Relaxed structures: Hg3Zn2SeTe4

One point defect at a time was put into Hg3Zn2SeTe4: Zn vacancy (next to 3 Se and 1 Te); Zn vacancy (next to 4 Te). The perfect cell has 30 atoms. Its lattice was held, and the atoms relaxed.

Hg3Zn2SeTe4 (Cm), relaxed in PBEsol:
{"group": "Cm", "cell": {"a": 7.657, "b": 4.42, "c": 18.304, "beta": 98.02}, "sites": [["Hg", "2a", 0.1025, 0.5, 0.8071], ["Hg", "2a", 0.1976, 0, 0.5924], ["Hg", "2a", 0.3964, 0, 0.1896], ["Se", "2a", 0.3479, 0, 0.0438], ["Te", "2a", 0.0515, 0.5, 0.6539], ["Te", "2a", 0.1461, 0, 0.4385], ["Te", "2a", 0.2499, 0.5, 0.2501], ["Te", "2a", 0.4558, 0.5, 0.8674], ["Zn", "2a", 0.0041, 0, 0.0127], ["Zn", "2a", 0.2981, 0.5, 0.3946]]}

A neutral Zn vacancy (next to 3 Se and 1 Te) in Hg3Zn2SeTe4 (Cm), 30-atom cell, relaxed in PBEsol:
29
Lattice="0 -7.6565 0 -6.6307 3.8283 0 2.2102 -1.2761 -18.1251" pbc="T T T"
Zn -0.005 -5.099 -17.831
Zn -2.217 -1.274 -17.831
Se -0.215 -2.67 -17.406
Se -4.426 -2.307 -17.406
Se -1.998 1.154 -17.4
Hg -0.014 -2.559 -14.852
Hg -4.421 -2.537 -14.852
Hg -2.192 1.266 -14.845
Te -2.234 -3.842 -13.636
Te -4.421 0.027 -13.636
Te 0.028 -0.016 -13.626
Zn -2.222 -3.833 -11.007
Zn -4.422 0.013 -11.007
Zn 0.008 -0.004 -10.995
Te -0.001 -5.099 -10.185
Te -2.216 -1.278 -10.185
Te -4.418 2.551 -10.153
Hg 0.002 -5.09 -7.371
Hg -2.221 -1.285 -7.371
Hg -4.404 2.543 -7.339
Te -4.432 -2.557 -6.226
Te -0.001 -2.539 -6.226
Te -2.184 1.261 -6.225
Hg -4.553 -2.627 -3.396
Hg -0.002 -2.4 -3.396
Hg -2.078 1.2 -3.394
Te -2.211 -3.829 -2.451
Te -4.42 0.001 -2.451
Te 0.003 -0.002 -2.053

A neutral Zn vacancy (next to 4 Te) in Hg3Zn2SeTe4 (Cm), 30-atom cell, relaxed in PBEsol:
29
Lattice="0 -7.6565 0 -6.6307 3.8283 0 2.2102 -1.2761 -18.1251" pbc="T T T"
Zn 0.012 -5.101 -17.861
Zn -2.215 -1.273 -17.861
Zn -4.418 2.541 -17.861
Se 0.013 -2.559 -17.274
Se -4.417 -2.545 -17.275
Se -2.215 1.269 -17.275
Hg 0.132 -2.628 -14.59
Hg -4.415 -2.404 -14.593
Hg -2.336 1.197 -14.593
Te 0.006 -7.658 -13.585
Te -2.206 -3.832 -13.585
Te -4.414 -0.003 -13.223
Zn -0.004 -7.651 -10.878
Zn -2.217 -3.828 -10.878
Te 0.057 -5.064 -10.288
Te -2.274 -1.239 -10.291
Te -4.427 2.483 -10.288
Hg -0.056 -5.126 -7.554
Hg -4.43 -5.045 -7.554
Hg -2.164 -1.303 -7.556
Te 0.025 -2.567 -6.315
Te -4.425 -2.514 -6.325
Te -2.245 1.261 -6.325
Hg -4.418 -2.554 -3.554
Hg -2.207 1.275 -3.554
Hg -0.002 -2.551 -3.538
Te 0.002 -7.651 -2.404
Te -2.214 -3.833 -2.404
Te -4.416 -0.002 -2.404
